Relaxed structures: Ti5Al2C3

The amount of N in Ti5Al2C3 was varied, by putting it in place of one C atom (site 2 of 2) in cells of 30 and 20 atoms. In each cell the atoms and the lattice relaxed.

N substituting for C (site 2 of 2) in Ti5Al2C3 (R-3m), 11.1% N, relaxed in r2SCAN:
30
Lattice="-0.0001 -5.2947 -0.0001 -4.5856 -2.6475 -0.0002 -1.529 -0.8828 -16.1351" pbc="T T T"
Ti -4.585 -6.177 -16.127
Ti -3.058 -3.53 -16.127
Ti -1.529 -0.884 -16.127
C -4.586 -4.413 -14.838
N -1.529 -4.413 -14.845
C -3.058 -1.765 -14.838
Ti -4.602 -7.935 -13.773
Ti -3.044 -5.287 -13.773
Ti -1.53 -2.665 -13.773
Al -4.585 -6.177 -11.501
Al -3.058 -3.529 -11.501
Al -1.529 -0.884 -11.501
Ti -3.058 -5.295 -9.222
Ti -4.586 -2.648 -9.222
Ti -1.529 -2.648 -9.222
C -4.586 -4.413 -8.076
C -1.529 -4.412 -8.075
C -3.057 -1.765 -8.076
Ti -4.586 -6.177 -6.93
Ti -3.057 -3.53 -6.931
Ti -1.529 -0.883 -6.931
Al -3.055 -5.294 -4.647
Al -4.587 -2.65 -4.647
Al -1.531 -2.647 -4.647
Ti -4.585 -6.177 -2.357
Ti -3.056 -3.53 -2.352
Ti -1.528 -0.882 -2.352
C -3.059 -7.059 -1.275
C -4.585 -4.414 -1.275
C -1.527 -4.411 -1.274

N substituting for C (site 2 of 2) in Ti5Al2C3 (R-3m), 11.1% N, relaxed in PBEsol:
30
Lattice="0 -5.2644 -0.0002 -4.5591 -2.6322 -0.0003 -1.5206 -0.8779 -16.0305" pbc="T T T"
Ti -4.562 -6.143 -16.021
Ti -1.521 -6.14 -16.021
Ti -3.038 -3.511 -16.021
N -1.521 -4.388 -14.755
C -4.56 -4.388 -14.748
C -3.041 -1.756 -14.748
Ti -4.576 -7.889 -13.691
Ti -3.026 -5.257 -13.691
Ti -1.521 -2.65 -13.691
Al -4.558 -6.141 -11.429
Al -3.042 -3.509 -11.428
Al -1.52 -0.88 -11.428
Ti -3.04 -5.265 -9.161
Ti -4.56 -2.632 -9.161
Ti -1.52 -2.633 -9.161
C -4.56 -4.387 -8.024
C -1.52 -4.387 -8.023
C -3.04 -1.755 -8.024
Ti -4.56 -6.142 -6.887
Ti -3.04 -3.51 -6.887
Ti -1.52 -0.878 -6.887
Al -3.037 -5.263 -4.615
Al -4.56 -2.635 -4.615
Al -1.522 -2.632 -4.614
Ti -4.559 -6.142 -2.337
Ti -3.038 -3.509 -2.33
Ti -1.519 -0.877 -2.33
C -3.04 -7.018 -1.262
C -4.559 -4.388 -1.262
C -1.518 -4.386 -1.262

N substituting for C (site 2 of 2) in Ti5Al2C3 (R-3m), 16.7% N, relaxed in r2SCAN:
20
Lattice="-1.5273 -2.6454 0 1.5273 -2.6454 0 0 1.7636 32.222" pbc="T T T"
Ti 0 0 0.028
N 0 -3.527 1.291
Ti 0 -1.764 2.351
Al 0 0 4.592
Ti 0 -1.764 6.859
C 0 -3.527 8.011
Ti 0 0 9.155
Al 0 -1.764 11.438
Ti 0 0 13.729
C 0 -3.527 14.808
Ti 0 -1.764 16.103
C 0 0 17.398
Ti 0 -3.527 18.476
Al 0 -1.764 20.77
Ti 0 -3.527 23.05
C 0 0 24.197
Ti 0 -1.764 25.346
Al 0 -3.527 27.62
Ti 0 -1.764 29.9
C 0 0 30.987

N substituting for C (site 2 of 2) in Ti5Al2C3 (R-3m), 16.7% N, relaxed in PBEsol:
20
Lattice="-1.5189 -2.6308 0 1.5189 -2.6308 0 0 1.7539 32.0064" pbc="T T T"
Ti 0 0 0.035
N 0 -3.508 1.279
Ti 0 -1.754 2.322
Al 0 0 4.56
Ti 0 -1.754 6.814
C 0 -3.508 7.957
Ti 0 0 9.092
Al 0 -1.754 11.364
Ti 0 0 13.642
C 0 -3.508 14.714
Ti 0 -1.754 15.995
C 0 0 17.276
Ti 0 -3.508 18.348
Al 0 -1.754 20.628
Ti 0 -3.508 22.897
C 0 0 24.035
Ti 0 -1.754 25.175
Al 0 -3.508 27.438
Ti 0 -1.754 29.71
C 0 0 30.781
